Relaxed structures: PtPdSi2

Films of PtPdSi2 with (100) faces were cut to different thicknesses. Each has the bulk's composition, and bare surfaces. Indices refer to the conventional cell of the ordered crystal (Pmn21). The in-plane lattice was held at the bulk's, and all atoms relaxed.

The (100) surface of PtPdSi2 (Pmn21), 5.3 Å film, relaxed in PBEsol (GPAW):
12
Lattice="5.5607 0 0 0 6.0069 0 0 0 16.5389" pbc="T T F"
Si 5.162 0.357 6.58
Si 2.372 2.646 6.616
Pd 4.218 4.169 6.646
Pt 1.441 4.842 6.687
Pd 1.362 1.188 8.269
Pt 4.149 1.815 8.269
Si 0.338 3.468 8.269
Si 3.137 5.544 8.269
Si 2.372 2.646 9.923
Pd 4.218 4.169 9.893
Pt 1.441 4.842 9.852
Si 5.162 0.357 9.959
